Relaxed structures: TaWS2Se2

In TaWS2Se2, one Se atom in 12 (site 1 of 4) was replaced by P or Sb. All runs used one cell of 36 atoms, in which the atoms and the lattice relaxed.

TaWS2Se2 (P3m1), relaxed in PBE+D3(BJ) (VASP):
{"group": "P3m1", "cell": {"a": 3.286, "c": 24.773}, "sites": [["S", "1a", 0, 0, 0.4373], ["S", "1a", 0, 0, 0.814], ["S", "1a", 0, 0, 0.9375], ["S", "1b", "1/3", "2/3", 0.1903], ["Se", "1a", 0, 0, 0.3078], ["Se", "1b", "1/3", "2/3", 0.0573], ["Se", "1b", "1/3", "2/3", 0.5553], ["Se", "1b", "1/3", "2/3", 0.6953], ["Ta", "1a", 0, 0, 0.1278], ["Ta", "1a", 0, 0, 0.6253], ["W", "1b", "1/3", "2/3", 0.3764], ["W", "1b", "1/3", "2/3", 0.8757]]}

P substituting for Se (site 1 of 4) in TaWS2Se2 (P3m1), 1 in 12, relaxed in PBE+D3(BJ) (VASP):
{"group": "P31m", "cell": {"a": 5.682, "c": 24.757}, "sites": [["P", "1a", 0, 0, 0.4394], ["S", "1a", 0, 0, 0.8091], ["S", "2b", "1/3", "2/3", 0.8091], ["S", "3c", 0, 0.3324, 0.5619], ["S", "3c", 0, 0.3333, 0.0624], ["S", "3c", 0, 0.3334, 0.186], ["Se", "1a", 0, 0, 0.3052], ["Se", "1a", 0, 0, 0.9425], ["Se", "2b", "1/3", "2/3", 0.306], ["Se", "2b", "1/3", "2/3", 0.4471], ["Se", "2b", "1/3", "2/3", 0.9425], ["Se", "3c", 0, 0.3336, 0.6917], ["Ta", "3c", 0, 0.332, 0.3772], ["Ta", "3c", 0, 0.3333, 0.8718], ["W", "1a", 0, 0, 0.1243], ["W", "1a", 0, 0, 0.6231], ["W", "2b", "1/3", "2/3", 0.1242], ["W", "2b", "1/3", "2/3", 0.623]]}

Sb substituting for Se (site 1 of 4) in TaWS2Se2 (P3m1), 1 in 12, relaxed in PBE+D3(BJ) (VASP):
{"group": "P31m", "cell": {"a": 5.642, "c": 25.193}, "sites": [["S", "1a", 0, 0, 0.8112], ["S", "2b", "1/3", "2/3", 0.8111], ["S", "3c", 0, 0.3332, 0.1825], ["S", "3c", 0, 0.3334, 0.0603], ["S", "3c", 0, 0.3339, 0.5682], ["Sb", "1a", 0, 0, 0.4589], ["Se", "1a", 0, 0, 0.2995], ["Se", "1a", 0, 0, 0.9429], ["Se", "2b", "1/3", "2/3", 0.2995], ["Se", "2b", "1/3", "2/3", 0.441], ["Se", "2b", "1/3", "2/3", 0.9429], ["Se", "3c", 0, 0.3333, 0.6966], ["Ta", "3c", 0, 0.3313, 0.3686], ["Ta", "3c", 0, "1/3", 0.8731], ["W", "1a", 0, 0, 0.1215], ["W", "1a", 0, 0, 0.6286], ["W", "2b", "1/3", "2/3", 0.1215], ["W", "2b", "1/3", "2/3", 0.6287]]}
